Relaxed structures: Ba4SrIn6

One point defect at a time was put into Ba4SrIn6: In vacancy (5-fold site); In vacancy (10-fold site); N interstitial. The perfect cell has 33 atoms. Its lattice was held, and the atoms relaxed.

Ba4SrIn6 (P-6m2), relaxed in r2SCAN+rVV10:
{"group": "P-6m2", "cell": {"a": 6.299, "c": 11.305}, "sites": [["Ba", "2g", 0, 0, 0.3245], ["Ba", "2i", "2/3", "1/3", 0.1957], ["In", "1a", 0, 0, 0], ["In", "2h", "1/3", "2/3", 0.2959], ["In", "3k", 0.5081, 0.0162, 0.5], ["Sr", "1c", "1/3", "2/3", 0]]}

A neutral In vacancy (5-fold site) in Ba4SrIn6 (P-6m2), 33-atom cell, relaxed in r2SCAN:
{"group": "P-62m", "cell": {"a": 10.999, "c": 11.375}, "sites": [["Ba", "2e", 0, 0, 0.3226], ["Ba", "4h", "1/3", "2/3", 0.3255], ["Ba", "6i", 0, 0.3421, 0.2048], ["In", "2c", "1/3", "2/3", 0], ["In", "3g", 0, 0.4948, 0.5], ["In", "6i", 0, 0.6711, 0.2958], ["In", "6k", 0.1574, 0.3324, 0.5], ["Sr", "3f", 0, 0.6499, 0]]}

A neutral In vacancy (5-fold site) in Ba4SrIn6 (P-6m2), 33-atom cell, relaxed in PBEsol:
{"group": "P-62m", "cell": {"a": 10.807, "c": 11.222}, "sites": [["Ba", "2e", 0, 0, 0.3225], ["Ba", "4h", "1/3", "2/3", 0.3257], ["Ba", "6i", 0, 0.3434, 0.2044], ["In", "2c", "1/3", "2/3", 0], ["In", "3g", 0, 0.4951, 0.5], ["In", "6i", 0, 0.6705, 0.2929], ["In", "6k", 0.158, 0.3324, 0.5], ["Sr", "3f", 0, 0.654, 0]]}

A neutral In vacancy (5-fold site) in Ba4SrIn6 (P-6m2), 33-atom cell, relaxed in r2SCAN+rVV10:
{"group": "P-62m", "cell": {"a": 10.909, "c": 11.305}, "sites": [["Ba", "2e", 0, 0, 0.3207], ["Ba", "4h", "1/3", "2/3", 0.3252], ["Ba", "6i", 0, 0.3425, 0.2039], ["In", "2c", "1/3", "2/3", 0], ["In", "3g", 0, 0.4948, 0.5], ["In", "6i", 0, 0.671, 0.2952], ["In", "6k", 0.1574, 0.3321, 0.5], ["Sr", "3f", 0, 0.652, 0]]}

A neutral In vacancy (10-fold site) in Ba4SrIn6 (P-6m2), 33-atom cell, relaxed in r2SCAN:
{"group": "P31m", "cell": {"a": 10.999, "c": 11.375}, "sites": [["Ba", "3c", 0, 0.329, 0.325], ["Ba", "3c", 0, 0.3317, 0.675], ["Ba", "3c", 0, 0.6529, 0.8057], ["Ba", "3c", 0, 0.6648, 0.193], ["In", "1a", 0, 0, 0.2929], ["In", "2b", "1/3", "2/3", 0.2991], ["In", "2b", "1/3", "2/3", 0.7007], ["In", "3c", 0, 0.3338, 0.9942], ["In", "3c", 0, 0.8346, 0.5076], ["In", "6d", 0.1561, 0.6681, 0.5004], ["Sr", "1a", 0, 0, 0.9968], ["Sr", "2b", "1/3", "2/3", 0.0002]]}

A neutral In vacancy (10-fold site) in Ba4SrIn6 (P-6m2), 33-atom cell, relaxed in PBEsol:
{"group": "P31m", "cell": {"a": 10.807, "c": 11.222}, "sites": [["Ba", "3c", 0, 0.3298, 0.3264], ["Ba", "3c", 0, 0.3309, 0.675], ["Ba", "3c", 0, 0.651, 0.8056], ["Ba", "3c", 0, 0.6654, 0.1934], ["In", "1a", 0, 0, 0.2869], ["In", "2b", "1/3", "2/3", 0.2956], ["In", "2b", "1/3", "2/3", 0.7052], ["In", "3c", 0, 0.3355, 0.9955], ["In", "3c", 0, 0.8347, 0.507], ["In", "6d", 0.1571, 0.668, 0.5008], ["Sr", "1a", 0, 0, 0.9897], ["Sr", "2b", "1/3", "2/3", 0.0007]]}

A neutral In vacancy (10-fold site) in Ba4SrIn6 (P-6m2), 33-atom cell, relaxed in r2SCAN+rVV10:
{"group": "P31m", "cell": {"a": 10.909, "c": 11.305}, "sites": [["Ba", "3c", 0, 0.3295, 0.325], ["Ba", "3c", 0, 0.3321, 0.6757], ["Ba", "3c", 0, 0.6541, 0.8059], ["Ba", "3c", 0, 0.6651, 0.1923], ["In", "1a", 0, 0, 0.2918], ["In", "2b", "1/3", "2/3", 0.2982], ["In", "2b", "1/3", "2/3", 0.7017], ["In", "3c", 0, 0.3336, 0.9948], ["In", "3c", 0, 0.8346, 0.5076], ["In", "6d", 0.1563, 0.6681, 0.5004], ["Sr", "1a", 0, 0, 0.995], ["Sr", "2b", "1/3", "2/3", 0.0002]]}

A neutral N interstitial in Ba4SrIn6 (P-6m2), 33-atom cell, relaxed in r2SCAN:
34
Lattice="9.5254 -5.4995 0 -9.5254 -5.4995 0 0 0 -11.3754" pbc="T T T"
Ba 0.02 -7.331 -9.338
Ba -6.199 -7.376 -9.184
Ba 6.237 -7.375 -9.184
In -3.15 -9.178 -7.992
In -6.337 -3.679 -7.992
In 0.019 -3.603 -8.016
Ba 0.019 -10.967 -7.713
Ba -3.12 -5.491 -7.667
Ba 3.159 -5.491 -7.667
In -4.805 -8.201 -5.688
In -1.469 -8.183 -5.688
In 1.508 -8.183 -5.688
In 4.843 -8.2 -5.688
In -6.344 -5.592 -5.688
In 6.383 -5.592 -5.688
In 0.019 -5.547 -5.688
In -1.646 -2.673 -5.688
In 1.684 -2.673 -5.688
Ba 0.019 -10.967 -3.662
Ba -3.12 -5.491 -3.709
Ba 3.159 -5.491 -3.708
In -3.15 -9.178 -3.383
In -6.337 -3.679 -3.383
In 0.019 -3.603 -3.36
Ba -6.199 -7.376 -2.191
Ba 6.237 -7.375 -2.191
Ba 0.02 -7.331 -2.037
Sr -2.688 -9.123 0
Sr 2.727 -9.124 0
N 0.019 -8.964 0
In -3.228 -5.338 0
In 3.266 -5.34 0
Sr 0.019 -3.549 0
In 0.019 -0.186 0

A neutral N interstitial in Ba4SrIn6 (P-6m2), 33-atom cell, relaxed in PBEsol:
34
Lattice="9.3593 -5.4036 0 -9.3593 -5.4036 0 0 0 -11.2225" pbc="T T T"
Ba 0.018 -7.198 -9.19
Ba -6.105 -7.244 -9.05
Ba 6.144 -7.245 -9.05
In -6.218 -3.612 -7.926
In 6.256 -3.613 -7.926
In 0.019 -3.545 -7.945
Ba 0.019 -10.774 -7.612
Ba -3.072 -5.393 -7.559
Ba 3.11 -5.394 -7.558
In -4.717 -8.056 -5.611
In 4.755 -8.056 -5.611
In -1.455 -8.047 -5.611
In 1.492 -8.047 -5.611
In -6.239 -5.483 -5.611
In 6.277 -5.483 -5.611
In 0.019 -5.446 -5.611
In -1.61 -2.632 -5.611
In 1.648 -2.632 -5.611
Ba -3.072 -5.393 -3.664
Ba 3.11 -5.394 -3.664
Ba 0.019 -10.774 -3.611
In -6.218 -3.612 -3.296
In 6.256 -3.613 -3.296
In 0.019 -3.545 -3.278
Ba -6.105 -7.244 -2.172
Ba 6.144 -7.245 -2.172
Ba 0.018 -7.198 -2.032
Sr -2.645 -8.957 0
Sr 2.682 -8.956 0
N 0.019 -8.801 0
In -3.191 -5.249 0
In 3.23 -5.247 0
Sr 0.02 -3.513 0
In 0.019 -0.21 0

A neutral N interstitial in Ba4SrIn6 (P-6m2), 33-atom cell, relaxed in r2SCAN+rVV10:
{"group": "Amm2", "cell": {"a": 11.305, "b": 18.896, "c": 10.909}, "sites": [["Ba", "4c", 0.1799, 0, 0.3352], ["Ba", "4c", 0.3205, 0, 0.0046], ["Ba", "8f", 0.1922, 0.1735, 0.8305], ["Ba", "8f", 0.3256, 0.165, 0.5022], ["In", "2a", 0, 0, 0.9816], ["In", "2b", 0.5, 0, 0.4972], ["In", "4c", 0.2945, 0, 0.6737], ["In", "4d", 0, 0.1709, 0.514], ["In", "4e", 0.5, 0.0783, 0.2571], ["In", "4e", 0.5, 0.0872, 0.7585], ["In", "4e", 0.5, 0.1658, 0.9931], ["In", "4e", 0.5, 0.2468, 0.7556], ["In", "8f", 0.2965, 0.1664, 0.167], ["N", "2a", 0, 0, 0.1845], ["Sr", "2a", 0, 0, 0.6759], ["Sr", "4d", 0, 0.1426, 0.1713]]}
